Relaxed structures: CdSnCl6

In CdSnCl6, every Cd atom was replaced by Mg, Cu, Zn or Hg. Each began in the structure of CdSnCl6, and the atoms and the lattice relaxed within its symmetry.

CdSnCl6 (R-3), relaxed in r2SCAN (our DFT code):
{"group": "R-3", "cell": {"a": 6.326, "c": 17.378}, "sites": [["Cd", "3a", 0, 0, 0], ["Cl", "18f", 0.0075, 0.6846, 0.4192], ["Sn", "3b", 0, 0, 0.5]]}

CdSnCl6 (R-3), relaxed in LDA (VASP):
{"group": "R-3", "cell": {"a": 6.131, "c": 17.002}, "sites": [["Cd", "3a", 0, 0, 0], ["Cl", "18f", 0.0043, 0.6509, 0.9148], ["Sn", "3b", 0, 0, 0.5]]}

CdSnCl6 (R-3), relaxed in TM (VASP):
{"group": "R-3", "cell": {"a": 6.231, "c": 17.284}, "sites": [["Cd", "3a", 0, 0, 0], ["Cl", "18f", 0.001, 0.3513, 0.0858], ["Sn", "3b", 0, 0, 0.5]]}

CdSnCl6 (R-3), relaxed in B1WC (VASP):
{"group": "R-3", "cell": {"a": 6.269, "c": 17.176}, "sites": [["Cd", "3a", 0, 0, 0], ["Cl", "18f", 0.0089, 0.3513, 0.0858], ["Sn", "3b", 0, 0, 0.5]]}

MgSnCl6 (R-3), relaxed in HSE06 (our DFT code):
{"group": "R-3", "cell": {"a": 6.292, "c": 16.986}, "sites": [["Cl", "18f", 0.0084, 0.6562, 0.2491], ["Mg", "3a", 0, 0, 0], ["Sn", "3b", 0, 0, 0.5]]}

CuSnCl6 (R-3), spin-polarized, unstable to distortion according to a learned potential, relaxed in PBEsol (our DFT code):
{"group": "R-3", "cell": {"a": 6.103, "c": 16.585}, "sites": [["Cl", "18f", 0.0058, 0.66, 0.7485], ["Cu", "3a", 0, 0, 0], ["Sn", "3b", 0, 0, 0.5]]}

ZnSnCl6 (R-3), relaxed in HSE06 (our DFT code):
{"group": "R-3", "cell": {"a": 6.25, "c": 16.831}, "sites": [["Cl", "18f", 0.0041, 0.3509, 0.2499], ["Sn", "3b", 0, 0, 0.5], ["Zn", "3a", 0, 0, 0]]}

HgSnCl6 (R-3), relaxed in PBEsol (our DFT code):
{"group": "R-3", "cell": {"a": 6.325, "c": 17.344}, "sites": [["Cl", "18f", 0.0069, 0.3531, 0.0861], ["Hg", "3a", 0, 0, 0], ["Sn", "3b", 0, 0, 0.5]]}

HgSnCl6 (R-3), relaxed in LDA (VASP):
{"group": "R-3", "cell": {"a": 6.167, "c": 17.133}, "sites": [["Cl", "18f", 0.0049, 0.6468, 0.9141], ["Hg", "3a", 0, 0, 0], ["Sn", "3b", 0, 0, 0.5]]}

HgSnCl6 (R-3), relaxed in TM (VASP):
{"group": "R-3", "cell": {"a": 6.276, "c": 17.393}, "sites": [["Cl", "18f", 0.0006, 0.3557, 0.0864], ["Hg", "3a", 0, 0, 0], ["Sn", "3b", 0, 0, 0.5]]}

HgSnCl6 (R-3), relaxed in B1WC (VASP):
{"group": "R-3", "cell": {"a": 6.308, "c": 17.292}, "sites": [["Cl", "18f", 0.0091, 0.3545, 0.0863], ["Hg", "3a", 0, 0, 0], ["Sn", "3b", 0, 0, 0.5]]}

HgSnCl6 (R-3), relaxed in HSE06 (our DFT code):
{"group": "R-3", "cell": {"a": 6.437, "c": 17.478}, "sites": [["Cl", "18f", 0.0041, 0.6888, 0.42], ["Hg", "3a", 0, 0, 0], ["Sn", "3b", 0, 0, 0.5]]}

ZnSnCl6 (R-3), held on the lattice of CdSnCl6, relaxed in r2SCAN (our DFT code):
{"group": "R-3", "cell": {"a": 6.327, "c": 17.373}, "sites": [["Cl", "18f", 0.0024, 0.6431, 0.2496], ["Sn", "3b", 0, 0, 0.5], ["Zn", "3a", 0, 0, 0]]}

ZnSnCl6 (R-3), held on the lattice of CdSnCl6, relaxed in PBEsol (our DFT code):
{"group": "R-3", "cell": {"a": 6.285, "c": 17.215}, "sites": [["Cl", "18f", 0.0005, 0.6444, 0.2502], ["Sn", "3b", 0, 0, 0.5], ["Zn", "3a", 0, 0, 0]]}

ZnSnCl6 (R-3), held on the lattice of CdSnCl6, relaxed in HSE06 (our DFT code):
{"group": "R-3", "cell": {"a": 6.402, "c": 17.376}, "sites": [["Cl", "18f", 0.0045, 0.637, 0.249], ["Sn", "3b", 0, 0, 0.5], ["Zn", "3a", 0, 0, 0]]}
